Relaxed structures from a DFT study of Fe on Si's site in Si2ON2 (Cmc21)

They can include metastable forms and reference structures, such as a clean host or a free molecule. Learned potentials proposed many of the starting structures, and made any amorphous part.

A periodic cell (FeN32O16Si31, charge -2, atomic moments summing to 3.7 μB), relaxed in r2SCAN:
80
Lattice="8.8846 -5.5009 0 -8.8846 -5.5009 0 0 -5.5009 -9.712" pbc="T T T"
Si 2.958 -12.949 -9.71
Si -1.571 -10.17 -9.701
Si 1.6 -10.224 -9.708
Fe -7.447 -10.098 -9.684
Si 7.234 -10.077 -9.678
Si -2.837 -7.375 -9.711
O -4.508 -12.498 -9.532
O 4.508 -12.415 -9.545
O 0.014 -9.883 -9.456
O -0.27 -14.914 -9.331
N -1.978 -11.684 -8.955
N 1.951 -11.734 -8.966
N 6.995 -11.653 -8.951
N 2.574 -9.019 -8.973
N 6.115 -8.942 -8.965
N -6.068 -8.9 -8.924
N -2.49 -8.907 -8.946
N 1.831 -6.374 -8.929
Si 1.587 -11.884 -7.296
Si -1.559 -11.838 -7.293
Si -5.922 -9.097 -7.293
Si -2.832 -9.064 -7.261
Si 2.839 -9.103 -7.276
Si 5.938 -9.064 -7.27
Si -1.55 -6.284 -7.276
Si 1.57 -6.347 -7.304
O 0.002 -12.199 -7.058
O -4.362 -9.418 -6.875
O 4.398 -9.401 -6.902
O -0.007 -6.584 -6.91
N -2.51 -13.055 -6.531
N 2.517 -13.102 -6.524
N 1.922 -10.36 -6.543
N -6.87 -10.347 -6.54
N -1.875 -10.308 -6.539
N 6.898 -10.29 -6.526
N 2.462 -7.605 -6.519
N -2.474 -7.542 -6.526
Si -1.536 -10.165 -4.856
Si -6.016 -7.467 -4.865
Si 2.875 -7.451 -4.871
Si -2.861 -7.413 -4.855
Si 6.018 -7.404 -4.854
Si -1.57 -4.657 -4.864
Si 1.597 -4.71 -4.887
Si 1.604 -10.211 -4.849
O 0.015 -4.368 -4.656
O 0.031 -9.85 -4.6
O -4.438 -7.129 -4.603
O 4.446 -7.077 -4.628
N 1.917 -11.756 -4.157
N -1.952 -11.66 -4.1
N -6.379 -8.976 -4.109
N 2.559 -8.962 -4.146
N -2.458 -8.917 -4.102
N 6.414 -8.909 -4.093
N -1.958 -6.16 -4.091
N 1.945 -6.214 -4.106
Si -7.318 -6.338 -2.454
Si -2.865 -9.078 -2.432
Si 2.858 -9.122 -2.438
Si 1.596 -6.367 -2.427
Si -1.569 -6.33 -2.418
Si 7.324 -6.32 -2.421
Si -2.863 -3.569 -2.419
Si 2.859 -3.597 -2.433
O -0.011 -12.228 -2.244
O -4.44 -9.409 -2.221
O 4.46 -9.405 -2.195
O 0.004 -6.66 -2.201
N 1.886 -10.329 -1.883
N -1.963 -10.321 -1.665
N -6.412 -7.608 -1.69
N -2.511 -7.564 -1.668
N 2.539 -7.583 -1.686
N 6.412 -7.57 -1.668
N 1.951 -4.851 -1.677
N -1.933 -4.815 -1.664
Si -2.956 -7.403 -0.002
Si 2.81 -1.943 0

A periodic cell (FeN32O16Si31, atomic moments summing to 3.7 μB), relaxed in r2SCAN:
80
Lattice="8.8846 -5.5009 0 -8.8846 -5.5009 0 0 -5.5009 -9.712" pbc="T T T"
Si -2.913 -12.894 -9.702
Si -1.566 -10.166 -9.7
Si -2.856 -7.411 -9.707
Si 7.25 -10.144 -9.648
O -4.484 -12.536 -9.479
O 4.464 -12.537 -9.516
O 0.011 -9.849 -9.461
O -0.137 -15.209 -9.169
N 2.594 -14.391 -8.967
N 1.934 -11.702 -8.978
N 2.54 -8.983 -8.985
N 1.831 -6.317 -8.983
N -2.617 -14.418 -8.945
N -1.961 -11.672 -8.947
N 6.928 -11.676 -8.931
N -2.493 -8.922 -8.949
Si 1.571 -11.852 -7.303
Si -1.572 -11.824 -7.278
Si -5.997 -9.091 -7.302
Si -2.863 -9.075 -7.273
Si 2.857 -9.093 -7.297
Si 5.979 -9.057 -7.255
Si -1.594 -6.315 -7.261
Si 1.529 -6.346 -7.296
O -0.003 -12.168 -7.05
O -4.429 -9.424 -7.021
O 4.418 -9.394 -6.977
O -0.032 -6.645 -6.976
N -6.933 -10.337 -6.565
N 1.931 -10.336 -6.551
N 2.476 -7.582 -6.551
N -2.503 -13.051 -6.512
N 2.504 -13.084 -6.542
N -1.926 -10.309 -6.519
N 6.91 -10.304 -6.518
N -2.514 -7.564 -6.515
Si 1.583 -10.194 -4.874
Si -6.004 -7.45 -4.877
Si 2.872 -7.429 -4.884
Si -1.569 -4.66 -4.856
Si 1.578 -4.691 -4.89
Si -1.557 -10.159 -4.845
Si -2.866 -7.414 -4.84
Si 6.022 -7.401 -4.838
O 0.019 -9.851 -4.597
O -4.442 -7.109 -4.596
O 4.441 -7.093 -4.617
O 0.01 -4.351 -4.634
N -1.948 -11.656 -4.075
N 1.936 -11.719 -4.141
N -6.367 -8.965 -4.128
N 2.527 -8.952 -4.134
N -2.469 -8.916 -4.08
N 6.419 -8.907 -4.091
N -1.952 -6.163 -4.091
N 1.934 -6.201 -4.126
Si 2.929 -9.07 -2.466
Si -7.287 -6.377 -2.468
Si 1.569 -6.35 -2.453
Si 2.888 -3.619 -2.455
Si -2.853 -9.069 -2.41
Si -1.573 -6.323 -2.42
Si 7.333 -6.303 -2.405
Si -2.822 -3.558 -2.422
O 0.023 -12.13 -2.186
O -4.423 -9.434 -2.193
O 4.49 -9.377 -2.185
O -0.002 -6.677 -2.194
N 2.036 -10.364 -1.768
N -6.381 -7.614 -1.703
N 2.512 -7.579 -1.703
N 6.43 -7.558 -1.657
N -2.515 -7.55 -1.658
N -1.919 -4.809 -1.664
N 1.945 -4.843 -1.696
N -1.908 -10.292 -1.635
Si 2.899 -7.405 -0.028
Fe -7.406 -4.662 -0.045
Si 1.576 -4.696 -0.02
Si 2.854 -1.96 -0.027

A periodic cell (FeN32O16Si31, charge +2, atomic moments summing to 1.8 μB), relaxed in r2SCAN:
80
Lattice="8.8846 -5.5009 0 -8.8846 -5.5009 0 0 -5.5009 -9.712" pbc="T T T"
O -0.075 -15.266 -9.455
O -4.438 -12.58 -9.463
O 4.445 -12.639 -9.455
O -0.002 -9.838 -9.457
N -2.523 -14.427 -8.955
N -6.905 -11.672 -8.959
N -1.929 -11.69 -8.954
N 1.939 -11.682 -8.957
N 6.916 -11.687 -8.965
N -2.49 -8.946 -8.957
N 2.482 -8.92 -8.956
N 2.553 -14.432 -8.943
Si -1.563 -11.836 -7.278
Si 1.567 -11.828 -7.276
Si -2.838 -9.088 -7.282
Si 2.866 -9.082 -7.276
Si 6.009 -9.074 -7.266
Si -1.597 -6.327 -7.288
Si -5.976 -9.091 -7.214
Si 1.558 -6.322 -7.234
O 4.434 -9.404 -7.052
O -0.007 -6.651 -7.116
O 0.008 -12.181 -7.036
O -4.419 -9.44 -7.05
N -2.502 -13.068 -6.528
N 2.515 -13.065 -6.533
N -6.948 -10.312 -6.524
N -1.919 -10.322 -6.527
N 1.936 -10.318 -6.525
N 6.939 -10.32 -6.534
N -2.499 -7.572 -6.533
N 2.496 -7.563 -6.53
Si -1.571 -10.174 -4.852
Si 1.56 -10.162 -4.856
Si -5.99 -7.416 -4.852
Si -2.861 -7.42 -4.858
Si 2.877 -7.404 -4.852
Si 6.015 -7.423 -4.855
Si -1.578 -4.671 -4.858
Si 1.556 -4.659 -4.841
O 0 -9.848 -4.577
O -4.432 -7.082 -4.601
O 4.442 -7.093 -4.602
O -0.007 -4.327 -4.614
N -1.941 -11.687 -4.102
N 1.949 -11.676 -4.094
N -6.385 -8.925 -4.107
N -2.505 -8.934 -4.11
N 2.499 -8.928 -4.101
N 6.377 -8.937 -4.105
N -1.93 -6.185 -4.108
N 1.935 -6.175 -4.105
Si 2.932 -9.035 -2.455
Si -7.34 -6.396 -2.45
Si -2.882 -9.067 -2.446
Si -1.571 -6.335 -2.436
Si 1.549 -6.327 -2.439
Si 7.288 -6.329 -2.435
Si -2.844 -3.59 -2.432
Si 2.874 -3.605 -2.443
O -4.447 -9.406 -2.171
O 4.46 -9.416 -2.157
O -0.004 -6.679 -2.172
O -0.014 -12.114 -2.147
N 2.014 -10.353 -1.677
N -1.972 -10.32 -1.683
N -6.396 -7.587 -1.681
N -2.506 -7.569 -1.678
N 2.49 -7.572 -1.679
N 6.387 -7.577 -1.675
N -1.931 -4.828 -1.675
N 1.939 -4.826 -1.676
Si -2.856 -7.403 -0.009
Si 2.881 -7.364 -0.03
Si -1.567 -4.683 -0.003
Si 1.551 -4.669 -0.011
Si 7.204 -4.688 -0.017
Fe -7.329 -4.644 -0.003
Si -2.858 -1.953 -0.006
Si 2.916 -1.965 -0.038

A periodic cell (FeN32O16Si31, charge -4, atomic moments summing to 1.9 μB), relaxed in r2SCAN:
80
Lattice="8.8846 -5.5009 0 -8.8846 -5.5009 0 0 -5.5009 -9.712" pbc="T T T"
Fe 0.95 -15.666 -9.696
Si 2.851 -12.981 -9.684
Si 2.854 -7.412 -9.7
O -4.403 -12.698 -9.523
O 4.435 -12.548 -9.526
O -0.011 -9.855 -9.522
N -2.381 -14.472 -8.981
N -1.947 -11.687 -8.99
N 1.93 -11.681 -8.969
N 6.98 -11.692 -9.021
N 2.536 -8.982 -8.989
N -2.515 -8.924 -8.999
N 1.926 -6.304 -8.958
N 2.494 -14.395 -8.919
O 0.029 -5.038 -7.924
Si -1.293 -6.174 -7.386
Si 1.372 -6.186 -7.382
Si -1.578 -11.819 -7.315
Si 1.595 -11.83 -7.294
Si -6.013 -9.086 -7.325
Si 6.042 -9.11 -7.338
Si -2.854 -8.994 -7.308
Si 2.861 -9.018 -7.3
O 0 -12.112 -7.053
O 4.45 -9.364 -7.107
O -4.411 -9.336 -7.025
O 0.019 -6.97 -6.708
N -2.488 -13.076 -6.565
N -1.95 -10.301 -6.579
N -2.465 -7.495 -6.603
N 2.498 -7.533 -6.565
N 2.482 -13.069 -6.513
N -6.792 -10.347 -6.457
N 1.973 -10.314 -6.542
N 6.839 -10.344 -6.477
Si -2.844 -7.403 -4.952
Si -1.577 -10.168 -4.906
Si 1.594 -10.168 -4.865
Si -6.014 -7.419 -4.865
Si 2.844 -7.415 -4.922
Si 5.999 -7.432 -4.901
Si -1.586 -4.68 -4.87
Si 1.604 -4.68 -4.867
O 0 -9.883 -4.663
O -4.427 -7.113 -4.641
O 4.436 -7.106 -4.639
O 0.003 -4.37 -4.643
N -1.971 -11.683 -4.167
N -2.486 -8.916 -4.154
N 1.959 -11.684 -4.124
N -6.406 -8.915 -4.089
N 2.489 -8.907 -4.122
N 6.381 -8.927 -4.108
N -1.959 -6.181 -4.1
N 1.965 -6.177 -4.084
Si -2.852 -9.1 -2.473
Si 7.29 -6.344 -2.483
Si 2.767 -9.101 -2.41
Si -7.349 -6.291 -2.429
Si -1.581 -6.33 -2.443
Si 1.598 -6.322 -2.425
Si -2.931 -3.576 -2.443
Si 2.86 -3.54 -2.427
O -0.034 -12.281 -2.335
O -4.443 -9.369 -2.237
O 4.385 -9.419 -2.22
O 0.002 -6.592 -2.196
N -1.982 -10.359 -1.755
N 1.754 -10.269 -1.799
N -2.458 -7.598 -1.699
N 2.495 -7.554 -1.674
N 6.349 -7.574 -1.712
N -6.387 -7.543 -1.688
N -1.989 -4.822 -1.693
N 1.954 -4.804 -1.681
Si -1.249 -10.187 -0.085
Si -2.826 -7.496 -0.015
Si -1.597 -4.664 -0.023
Si 1.585 -4.676 -0.004
Si -2.873 -1.872 -0.017

A periodic cell (FeN32O16Si31, charge -3, atomic moments summing to 2.9 μB), relaxed in r2SCAN:
80
Lattice="8.8846 -5.5009 0 -8.8846 -5.5009 0 0 -5.5009 -9.712" pbc="T T T"
Si 2.859 -12.968 -9.708
Si 2.83 -7.411 -9.702
Si 7.563 -10.176 -9.632
O -4.445 -12.634 -9.507
O 4.431 -12.535 -9.524
O -0.012 -9.853 -9.509
N -2.469 -14.439 -8.992
N 2.541 -14.406 -8.951
N -1.956 -11.685 -8.982
N 1.92 -11.694 -8.977
N 6.95 -11.734 -9.01
N 2.531 -8.985 -8.985
N -2.532 -8.94 -8.994
N 1.893 -6.299 -8.93
O 8.609 -10.141 -8.28
Si -1.405 -6.214 -7.372
Si -1.58 -11.817 -7.31
Si 1.581 -11.848 -7.302
Si -6.009 -9.091 -7.341
Si 2.88 -9.08 -7.308
Si 6.042 -9.088 -7.324
Si -2.852 -9.02 -7.302
Si 1.579 -6.336 -7.308
O -0.007 -12.115 -7.052
O 4.458 -9.378 -7.088
O -4.414 -9.338 -7.003
O 0.051 -6.753 -6.85
N -1.949 -10.306 -6.56
N -2.424 -7.525 -6.577
N -2.483 -13.069 -6.548
N 2.468 -13.093 -6.529
N -6.851 -10.355 -6.511
N 1.982 -10.341 -6.545
N 6.842 -10.347 -6.485
N 2.522 -7.593 -6.528
Si -1.562 -10.17 -4.886
Si 1.604 -10.193 -4.865
Si -6.014 -7.443 -4.878
Si -2.837 -7.414 -4.92
Si 2.878 -7.438 -4.873
Si 6.024 -7.424 -4.877
Si -1.585 -4.682 -4.87
Si 1.594 -4.691 -4.883
O 0.018 -9.867 -4.672
O -4.426 -7.126 -4.667
O 0.005 -4.37 -4.654
O 4.455 -7.092 -4.626
N -1.951 -11.675 -4.132
N 1.951 -11.713 -4.133
N -6.39 -8.944 -4.105
N -2.469 -8.922 -4.128
N 2.52 -8.939 -4.13
N 6.391 -8.931 -4.108
N -1.951 -6.181 -4.098
N 1.957 -6.194 -4.104
Si -2.834 -9.103 -2.437
Si 2.799 -9.109 -2.42
Si -7.342 -6.31 -2.431
Si -1.58 -6.33 -2.438
Si 1.592 -6.329 -2.434
Si 7.304 -6.327 -2.44
Si -2.913 -3.579 -2.444
Si 2.872 -3.557 -2.433
O -0.025 -12.276 -2.29
O -4.431 -9.381 -2.226
O 4.406 -9.426 -2.208
O 0.002 -6.612 -2.196
N 1.793 -10.285 -1.822
N -1.936 -10.336 -1.69
N -6.392 -7.562 -1.684
N -2.482 -7.577 -1.692
N 2.502 -7.561 -1.692
N 6.349 -7.574 -1.71
N -1.972 -4.82 -1.692
N 1.953 -4.814 -1.688
Fe 1.04 -10.121 -0.002
Si -2.873 -7.457 -0.02
Si -1.596 -4.669 -0.021
Si 1.577 -4.685 -0.013
Si -2.893 -1.904 -0.029

A periodic cell (FeN32O16Si31, charge -1, atomic moments summing to 4.6 μB), relaxed in r2SCAN:
80
Lattice="8.8846 -5.5009 0 -8.8846 -5.5009 0 0 -5.5009 -9.712" pbc="T T T"
Si -2.934 -12.904 -9.711
Si -1.574 -10.17 -9.702
Si 7.237 -10.116 -9.677
Si -2.847 -7.396 -9.71
O -4.494 -12.52 -9.507
O 4.487 -12.468 -9.537
O 0.007 -9.866 -9.458
O -0.193 -15.098 -9.312
N -1.969 -11.682 -8.953
N 1.941 -11.717 -8.969
N 2.552 -8.996 -8.974
N 6.195 -8.933 -8.958
N 6.958 -11.667 -8.944
N -6.166 -8.887 -8.924
N -2.5 -8.918 -8.948
N 1.854 -6.329 -8.936
Si 1.58 -11.869 -7.296
Si -1.564 -11.834 -7.287
Si -5.947 -9.091 -7.28
Si -2.841 -9.069 -7.264
Si 2.848 -9.098 -7.283
Si 5.959 -9.063 -7.267
Si -1.567 -6.298 -7.273
Si 1.561 -6.345 -7.29
O 0.001 -12.192 -7.055
O -4.386 -9.423 -6.925
O 4.408 -9.402 -6.94
O -0.013 -6.611 -6.948
N -2.508 -13.055 -6.525
N 2.516 -13.089 -6.528
N -6.896 -10.339 -6.542
N -1.891 -10.309 -6.532
N 1.923 -10.347 -6.547
N 6.909 -10.296 -6.525
N -2.487 -7.552 -6.522
N 2.473 -7.594 -6.528
Si -1.545 -10.162 -4.851
Si 1.592 -10.199 -4.862
Si -6.011 -7.456 -4.866
Si -2.863 -7.415 -4.851
Si 2.877 -7.439 -4.874
Si -1.57 -4.66 -4.861
Si 1.588 -4.698 -4.879
Si 6.02 -7.405 -4.85
O 0.025 -9.846 -4.595
O -4.439 -7.119 -4.597
O 4.446 -7.082 -4.62
O 0.012 -4.362 -4.642
N 1.924 -11.736 -4.152
N -1.948 -11.661 -4.094
N -6.378 -8.965 -4.11
N 2.545 -8.954 -4.145
N -2.468 -8.919 -4.095
N 6.414 -8.911 -4.095
N -1.956 -6.163 -4.093
N 1.943 -6.206 -4.11
Si 2.886 -9.099 -2.461
Si -7.311 -6.348 -2.467
Si -2.868 -9.075 -2.426
Si 1.581 -6.359 -2.434
Si -1.574 -6.328 -2.421
Si 7.322 -6.316 -2.418
Si -2.849 -3.566 -2.424
Si 2.864 -3.6 -2.436
O -0.001 -12.182 -2.216
O -4.441 -9.413 -2.206
O 4.468 -9.392 -2.195
O -0.001 -6.666 -2.196
N 1.94 -10.336 -1.843
N -1.958 -10.316 -1.659
N -6.407 -7.602 -1.69
N -2.513 -7.561 -1.667
N 2.515 -7.588 -1.685
N 6.417 -7.568 -1.666
N -1.933 -4.814 -1.665
N 1.945 -4.847 -1.68
Si 2.93 -7.421 -0.007
Si 1.584 -4.706 -0.002
Fe -7.371 -4.623 -0.013
Si 2.829 -1.947 -0.005

A periodic cell (FeN32O16Si31, charge +1, atomic moments summing to 0.9 μB), relaxed in r2SCAN:
80
Lattice="8.8846 -5.5009 0 -8.8846 -5.5009 0 0 -5.5009 -9.712" pbc="T T T"
Fe -7.349 -10.131 -9.685
O -0.089 -15.207 -9.461
O -4.433 -12.575 -9.472
O 4.464 -12.581 -9.474
O 0.002 -9.845 -9.463
N -2.545 -14.436 -8.959
N -6.917 -11.69 -8.962
N -1.93 -11.692 -8.959
N 1.949 -11.685 -8.956
N 6.943 -11.686 -8.966
N -2.493 -8.941 -8.96
N 2.492 -8.922 -8.958
N 2.593 -14.423 -8.948
Si -1.565 -11.837 -7.283
Si 1.572 -11.832 -7.279
Si -2.848 -9.087 -7.284
Si 2.862 -9.079 -7.278
Si 6.001 -9.076 -7.275
Si -1.587 -6.326 -7.288
Si 1.559 -6.328 -7.258
Si -5.984 -9.087 -7.238
O -0.008 -6.654 -7.075
O 0.006 -12.177 -7.039
O -4.422 -9.43 -7.028
O 4.43 -9.404 -7.031
N -2.503 -13.07 -6.529
N 2.51 -13.068 -6.527
N -6.945 -10.317 -6.53
N -1.923 -10.323 -6.531
N 1.936 -10.32 -6.526
N 6.934 -10.319 -6.535
N -2.499 -7.571 -6.534
N 2.49 -7.567 -6.526
Si -1.57 -10.178 -4.856
Si 1.566 -10.172 -4.852
Si -2.865 -7.422 -4.859
Si 2.869 -7.414 -4.852
Si 6.012 -7.425 -4.856
Si -1.578 -4.673 -4.861
Si 1.562 -4.667 -4.851
Si -6.002 -7.42 -4.849
O 0 -9.851 -4.587
O -4.436 -7.091 -4.602
O 4.439 -7.096 -4.607
O -0.006 -4.336 -4.618
N -1.943 -11.689 -4.104
N 1.946 -11.683 -4.092
N -6.387 -8.933 -4.106
N -2.502 -8.936 -4.111
N 2.494 -8.93 -4.098
N 6.377 -8.94 -4.105
N -1.935 -6.185 -4.107
N 1.937 -6.178 -4.102
Si -2.877 -9.075 -2.443
Si 2.898 -9.054 -2.437
Si -7.328 -6.375 -2.433
Si -1.57 -6.336 -2.434
Si 1.561 -6.329 -2.433
Si 7.299 -6.335 -2.434
Si -2.86 -3.59 -2.432
Si 2.873 -3.597 -2.439
O -0.009 -12.141 -2.163
O -4.445 -9.409 -2.181
O 4.448 -9.415 -2.167
O -0.001 -6.67 -2.178
N -1.967 -10.327 -1.683
N 1.977 -10.345 -1.675
N -6.386 -7.586 -1.679
N -2.498 -7.574 -1.678
N 2.498 -7.568 -1.675
N 6.391 -7.582 -1.677
N -1.938 -4.827 -1.676
N 1.943 -4.825 -1.674
Si -2.861 -7.414 -0.008
Si 2.901 -7.382 -0.021
Si -1.567 -4.681 -0.003
Si 1.565 -4.672 -0.004
Si 7.226 -4.676 -0.013
Si -2.853 -1.937 -0.007
Si 2.908 -1.943 -0.026

A periodic cell (FeN32O16Si31, charge +1, atomic moments summing to 2.8 μB), relaxed in r2SCAN:
80
Lattice="8.8846 -5.5009 0 -8.8846 -5.5009 0 0 -5.5009 -9.712" pbc="T T T"
Si -1.564 -10.167 -9.711
Si 7.243 -10.138 -9.693
O 4.443 -12.611 -9.47
O -4.454 -12.547 -9.477
O 0.009 -9.84 -9.468
O -0.103 -15.141 -9.313
N -2.59 -14.418 -8.955
N -6.95 -11.726 -8.985
N -1.943 -11.674 -8.953
N 1.937 -11.692 -8.962
N 6.932 -11.665 -8.961
N -2.483 -8.923 -8.954
N 2.501 -8.937 -8.966
N 2.55 -14.423 -8.932
Si -1.571 -11.827 -7.28
Si 1.565 -11.844 -7.284
Si -2.848 -9.074 -7.282
Si 2.858 -9.09 -7.281
Si 5.99 -9.063 -7.267
Si -1.591 -6.311 -7.285
Si 1.557 -6.33 -7.262
Si -5.992 -9.091 -7.247
O -0.012 -6.648 -7.079
O -0.002 -12.174 -7.038
O -4.424 -9.418 -7.042
O 4.423 -9.408 -7.014
N -2.512 -13.055 -6.524
N 2.507 -13.077 -6.53
N -6.933 -10.332 -6.531
N -1.925 -10.311 -6.526
N 1.929 -10.329 -6.536
N 6.933 -10.304 -6.531
N -2.5 -7.559 -6.529
N 2.487 -7.574 -6.536
Si -1.568 -10.165 -4.851
Si 1.567 -10.188 -4.862
Si -5.996 -7.438 -4.862
Si -2.861 -7.411 -4.853
Si 2.871 -7.427 -4.86
Si -1.571 -4.66 -4.858
Si 1.57 -4.683 -4.854
Si 6.014 -7.41 -4.849
O 0.006 -9.854 -4.587
O -4.436 -7.093 -4.603
O 4.437 -7.1 -4.602
O 0.005 -4.337 -4.621
N -1.95 -11.669 -4.091
N 1.931 -11.712 -4.122
N -6.364 -8.956 -4.115
N 2.507 -8.951 -4.11
N -2.488 -8.92 -4.1
N 6.397 -8.919 -4.099
N -1.939 -6.169 -4.102
N 1.933 -6.199 -4.107
Si 2.92 -9.077 -2.452
Si -7.317 -6.407 -2.464
Si -2.859 -9.066 -2.43
Si 1.558 -6.352 -2.437
Si -1.573 -6.321 -2.429
Si 7.311 -6.313 -2.423
Si -2.84 -3.568 -2.427
Si 2.893 -3.628 -2.448
O 0.001 -12.152 -2.174
O -4.424 -9.43 -2.178
O 4.471 -9.404 -2.17
O -0.007 -6.672 -2.177
N 2.019 -10.392 -1.726
N -1.92 -10.297 -1.665
N -6.384 -7.617 -1.696
N -2.511 -7.553 -1.673
N 2.484 -7.601 -1.677
N 6.392 -7.556 -1.671
N -1.925 -4.809 -1.672
N 1.957 -4.85 -1.679
Si -2.879 -7.394 -0.003
Si 2.874 -7.404 -0.017
Fe -7.373 -4.661 -0.023
Si 1.567 -4.684 -0.012
Si 2.902 -1.963 -0.045
Si -2.86 -1.921 -0.002

A periodic cell (FeN64O32Si63, charge -2, atomic moments summing to 3.7 μB), relaxed in r2SCAN:
160
Lattice="-8.8846 0 9.712 8.8846 0 9.712 -8.8846 11.0019 0" pbc="T T T"
N -6.303 7.493 0.733
Si -2.956 1.93 2.432
Si -1.575 4.666 2.418
Si -6.01 7.427 2.421
Si -7.308 10.171 2.393
O -4.435 7.104 2.706
O -8.898 9.902 2.734
N -1.994 0.703 3.173
N 1.984 0.676 3.175
N -2.516 3.438 3.171
N -6.94 6.183 3.178
N -6.414 8.908 3.206
Si -1.586 0.844 4.836
Si 1.573 0.819 4.823
Si -6.007 3.582 4.837
Si -2.874 3.593 4.847
Si -1.567 6.338 4.85
Si -11.76 9.092 4.846
Si -7.312 6.323 4.853
Si -6.029 9.069 4.854
O -0.007 1.145 5.07
O -4.438 3.958 5.074
O -8.886 6.659 5.096
O -4.454 9.393 5.116
N -6.331 2.069 5.551
N -2.495 2.089 5.607
N 2.473 2.063 5.617
N -6.95 4.813 5.601
N -1.938 4.829 5.604
N -6.393 7.561 5.619
N -2.498 7.575 5.608
N -10.844 10.338 5.607
N -6.947 10.318 5.613
Si -6.043 1.905 7.269
Si -2.881 1.936 7.281
Si 2.846 1.918 7.281
Si -7.306 4.652 7.284
Si -1.571 4.682 7.278
Si 1.572 4.678 7.281
Si -11.752 7.427 7.28
Si -6.027 7.414 7.287
Si -2.878 7.431 7.283
Si -10.466 10.187 7.279
Si -7.319 10.174 7.278
Si -1.578 10.183 7.294
O -4.442 1.627 7.517
O 4.42 1.605 7.509
O -8.893 4.349 7.513
O -0.001 4.366 7.523
O -4.45 7.091 7.521
O -8.893 9.854 7.522
N -7.017 0.695 7.812
N -1.948 0.692 8.04
N 1.928 0.677 8.046
N -6.353 3.449 8.02
N -2.46 3.43 8.038
N 2.464 3.417 8.04
N -10.827 6.185 8.04
N -6.963 6.182 8.031
N -1.944 6.192 8.036
N 1.957 6.174 8.031
N -11.37 8.932 8.036
N -6.396 8.931 8.036
N -2.532 8.942 8.034
Si 1.56 0.83 9.718
Fe -7.445 0.928 9.735
Si -1.597 0.85 9.718
Si 7.209 0.911 9.743
Si -5.934 3.582 9.706
Si -2.857 3.623 9.703
Si 2.826 3.59 9.712
Si 5.924 3.595 9.709
Si -10.466 6.315 9.717
Si -7.315 6.303 9.709
Si 1.581 6.331 9.704
Si -1.554 6.353 9.707
Si -14.919 9.065 9.706
Si -11.758 9.078 9.708
Si -6.032 9.074 9.711
Si -2.879 9.098 9.711
O 4.371 4.05 9.913
O -4.383 4.122 9.85
O 0.013 6.719 9.931
O -13.322 9.37 9.925
O -0.015 1.176 9.964
O -8.892 6.626 9.963
O -4.461 9.398 9.962
O -9.172 1.537 10.12
N 6.081 2.051 10.445
N -6.092 2.146 10.512
N -2.535 2.095 10.475
N 2.514 2.062 10.468
N -10.861 4.803 10.463
N -6.923 4.813 10.459
N -1.879 4.831 10.464
N 1.846 4.793 10.453
N -11.373 7.571 10.472
N -6.396 7.56 10.451
N -2.5 7.58 10.46
N -15.852 10.169 10.494
N -10.838 10.333 10.465
N -6.965 10.315 10.461
N -1.973 10.345 10.463
Si -5.949 1.929 12.139
Si -7.3 4.645 12.124
Si -1.57 4.69 12.148
Si 1.551 4.682 12.141
Si -11.755 7.43 12.144
Si -6.017 7.407 12.121
Si -2.87 7.441 12.133
Si -10.456 10.18 12.138
Si -7.326 10.163 12.141
Si -1.57 10.207 12.128
Si -2.868 1.935 12.165
Si 2.83 1.922 12.161
O -8.886 4.359 12.376
O -0.011 4.36 12.45
O -4.44 7.088 12.363
O -8.894 9.793 12.363
O 4.381 1.597 12.517
O -4.396 1.591 12.568
N -1.891 0.702 12.886
N 1.884 0.682 12.883
N -6.389 3.43 12.925
N -2.506 3.459 12.898
N 2.49 3.453 12.873
N -10.821 6.187 12.889
N -6.941 6.171 12.882
N -1.944 6.202 12.893
N -11.392 8.947 12.896
N -6.372 8.922 12.862
N -2.506 8.951 12.885
Si -6.025 9.061 14.544
Si -1.556 0.839 14.574
Si 1.578 0.816 14.591
Si -6.027 3.569 14.577
Si -2.883 3.588 14.573
Si -7.304 6.317 14.555
Si -1.574 6.338 14.568
Si -11.763 9.092 14.572
O 0.006 1.176 14.837
O -4.453 3.903 14.842
O -8.877 6.655 14.804
O -4.451 9.397 14.8
N -2.498 2.079 15.319
N -6.952 4.811 15.325
N -1.958 4.833 15.326
N -6.359 7.541 15.299
N -2.492 7.585 15.319
N -10.844 10.336 15.322
N -7 10.254 15.251
Si -2.885 1.922 16.991
Si -1.582 4.667 17.001
Si -6.012 7.429 16.985
Si -7.334 10.18 16.972
O -4.435 7.087 17.221
O -8.911 9.779 17.203
N -6.39 8.922 17.726
N -1.989 0.679 17.757
N -2.54 3.442 17.75
